Relaxed structures: NbAs

In NbAs, every Nb atom was replaced by Mo, Ta or W. Each began in the structure of NbAs, and the atoms and the lattice relaxed within its symmetry.

NbAs (Cmcm), relaxed in r2SCAN:
{"group": "Cmcm", "cell": {"a": 3.491, "b": 9.337, "c": 12.668}, "sites": [["As", "4c", 0, 0.1701, 0.25], ["As", "8f", 0, 0.1408, 0.5464], ["Nb", "4c", 0, 0.1222, 0.75], ["Nb", "8f", 0, 0.4271, 0.6102]]}

NbAs (Cmcm), relaxed in PBEsol:
{"group": "Cmcm", "cell": {"a": 3.452, "b": 9.258, "c": 12.589}, "sites": [["As", "4c", 0, 0.1711, 0.25], ["As", "8f", 0, 0.142, 0.5461], ["Nb", "4c", 0, 0.1217, 0.75], ["Nb", "8f", 0, 0.4274, 0.6109]]}

NbAs (Cmcm), relaxed in r2SCAN+SOC:
{"group": "Cmcm", "cell": {"a": 3.49, "b": 9.338, "c": 12.671}, "sites": [["As", "4c", 0, 0.17, 0.25], ["As", "8f", 0, 0.1408, 0.5464], ["Nb", "4c", 0, 0.1223, 0.75], ["Nb", "8f", 0, 0.4272, 0.6101]]}

NbAs (Cmcm), relaxed in HISS:
{"group": "Cmcm", "cell": {"a": 3.461, "b": 9.236, "c": 12.542}, "sites": [["As", "4c", 0, 0.1712, 0.25], ["As", "8f", 0, 0.1417, 0.5457], ["Nb", "4c", 0, 0.1216, 0.75], ["Nb", "8f", 0, 0.4269, 0.6104]]}

NbAs (Cmcm), relaxed in HSE06:
{"group": "Cmcm", "cell": {"a": 3.469, "b": 9.266, "c": 12.584}, "sites": [["As", "4c", 0, 0.1713, 0.25], ["As", "8f", 0, 0.1418, 0.5457], ["Nb", "4c", 0, 0.1217, 0.75], ["Nb", "8f", 0, 0.4269, 0.6108]]}

MoAs (Cmcm), relaxed in r2SCAN:
{"group": "Cmcm", "cell": {"a": 3.279, "b": 9.006, "c": 12.872}, "sites": [["As", "4c", 0, 0.1588, 0.25], ["As", "8f", 0, 0.142, 0.5516], ["Mo", "4c", 0, 0.1265, 0.75], ["Mo", "8f", 0, 0.425, 0.5993]]}

MoAs (Cmcm), relaxed in PBEsol:
{"group": "Cmcm", "cell": {"a": 3.233, "b": 8.976, "c": 12.807}, "sites": [["As", "4c", 0, 0.1602, 0.25], ["As", "8f", 0, 0.143, 0.5516], ["Mo", "4c", 0, 0.1248, 0.75], ["Mo", "8f", 0, 0.4248, 0.6002]]}

MoAs (Cmcm), relaxed in r2SCAN+SOC:
{"group": "Cmcm", "cell": {"a": 3.279, "b": 9.006, "c": 12.876}, "sites": [["As", "4c", 0, 0.1587, 0.25], ["As", "8f", 0, 0.142, 0.5517], ["Mo", "4c", 0, 0.1265, 0.75], ["Mo", "8f", 0, 0.4249, 0.5993]]}

MoAs (Cmcm), relaxed in HSE06:
{"group": "Cmcm", "cell": {"a": 3.243, "b": 8.947, "c": 12.807}, "sites": [["As", "4c", 0, 0.1608, 0.25], ["As", "8f", 0, 0.1427, 0.5518], ["Mo", "4c", 0, 0.1238, 0.75], ["Mo", "8f", 0, 0.4239, 0.5991]]}

TaAs (Cmcm), relaxed in r2SCAN:
{"group": "Cmcm", "cell": {"a": 3.477, "b": 9.304, "c": 12.594}, "sites": [["As", "4c", 0, 0.1735, 0.25], ["As", "8f", 0, 0.1415, 0.546], ["Ta", "4c", 0, 0.1176, 0.75], ["Ta", "8f", 0, 0.4274, 0.6099]]}

TaAs (Cmcm), relaxed in PBEsol:
{"group": "Cmcm", "cell": {"a": 3.447, "b": 9.245, "c": 12.542}, "sites": [["As", "4c", 0, 0.1743, 0.25], ["As", "8f", 0, 0.1424, 0.5458], ["Ta", "4c", 0, 0.1175, 0.75], ["Ta", "8f", 0, 0.4274, 0.6106]]}

TaAs (Cmcm), relaxed in r2SCAN+SOC:
{"group": "Cmcm", "cell": {"a": 3.476, "b": 9.304, "c": 12.6}, "sites": [["As", "4c", 0, 0.1731, 0.25], ["As", "8f", 0, 0.1414, 0.5462], ["Ta", "4c", 0, 0.1177, 0.75], ["Ta", "8f", 0, 0.4276, 0.6096]]}

TaAs (Cmcm), relaxed in HSE06:
{"group": "Cmcm", "cell": {"a": 3.468, "b": 9.262, "c": 12.554}, "sites": [["As", "4c", 0, 0.174, 0.25], ["As", "8f", 0, 0.1423, 0.5455], ["Ta", "4c", 0, 0.1182, 0.75], ["Ta", "8f", 0, 0.427, 0.6104]]}

WAs (Cmcm), relaxed in r2SCAN:
{"group": "Cmcm", "cell": {"a": 3.265, "b": 9.012, "c": 12.936}, "sites": [["As", "4c", 0, 0.165, 0.25], ["As", "8f", 0, 0.1428, 0.5521], ["W", "4c", 0, 0.1172, 0.75], ["W", "8f", 0, 0.4246, 0.5981]]}

WAs (Cmcm), relaxed in PBEsol:
{"group": "Cmcm", "cell": {"a": 3.22, "b": 9.014, "c": 12.897}, "sites": [["As", "4c", 0, 0.1681, 0.25], ["As", "8f", 0, 0.1435, 0.5523], ["W", "4c", 0, 0.1134, 0.75], ["W", "8f", 0, 0.4239, 0.5989]]}

WAs (Cmcm), relaxed in r2SCAN+SOC:
{"group": "Cmcm", "cell": {"a": 3.263, "b": 9.01, "c": 12.958}, "sites": [["As", "4c", 0, 0.1657, 0.25], ["As", "8f", 0, 0.1427, 0.5522], ["W", "4c", 0, 0.1161, 0.75], ["W", "8f", 0, 0.4246, 0.598]]}

WAs (Cmcm), relaxed in HISS:
{"group": "Cmcm", "cell": {"a": 3.234, "b": 8.919, "c": 12.85}, "sites": [["As", "4c", 0, 0.1652, 0.25], ["As", "8f", 0, 0.1432, 0.5519], ["W", "4c", 0, 0.1172, 0.75], ["W", "8f", 0, 0.4238, 0.5979]]}

WAs (Cmcm), relaxed in HSE06:
{"group": "Cmcm", "cell": {"a": 3.239, "b": 8.973, "c": 12.912}, "sites": [["As", "4c", 0, 0.1659, 0.25], ["As", "8f", 0, 0.1433, 0.5522], ["W", "4c", 0, 0.1162, 0.75], ["W", "8f", 0, 0.4236, 0.598]]}

MoAs (Cmcm), held on the lattice of NbAs, relaxed in r2SCAN:
{"group": "Cmcm", "cell": {"a": 3.49, "b": 9.337, "c": 12.669}, "sites": [["As", "4c", 0, 0.1592, 0.25], ["As", "8f", 0, 0.1416, 0.5486], ["Mo", "4c", 0, 0.1315, 0.75], ["Mo", "8f", 0, 0.4264, 0.6002]]}

MoAs (Cmcm), held on the lattice of NbAs, relaxed in PBEsol:
{"group": "Cmcm", "cell": {"a": 3.452, "b": 9.258, "c": 12.589}, "sites": [["As", "4c", 0, 0.1608, 0.25], ["As", "8f", 0, 0.1425, 0.5481], ["Mo", "4c", 0, 0.1304, 0.75], ["Mo", "8f", 0, 0.4263, 0.602]]}

MoAs (Cmcm), held on the lattice of NbAs, relaxed in r2SCAN+SOC:
{"group": "Cmcm", "cell": {"a": 3.49, "b": 9.338, "c": 12.671}, "sites": [["As", "4c", 0, 0.1592, 0.25], ["As", "8f", 0, 0.1416, 0.5486], ["Mo", "4c", 0, 0.1315, 0.75], ["Mo", "8f", 0, 0.4265, 0.6002]]}

MoAs (Cmcm), held on the lattice of NbAs, relaxed in HSE06:
{"group": "Cmcm", "cell": {"a": 3.469, "b": 9.267, "c": 12.584}, "sites": [["As", "4c", 0, 0.1613, 0.25], ["As", "8f", 0, 0.1433, 0.5485], ["Mo", "4c", 0, 0.1292, 0.75], ["Mo", "8f", 0, 0.4251, 0.5998]]}
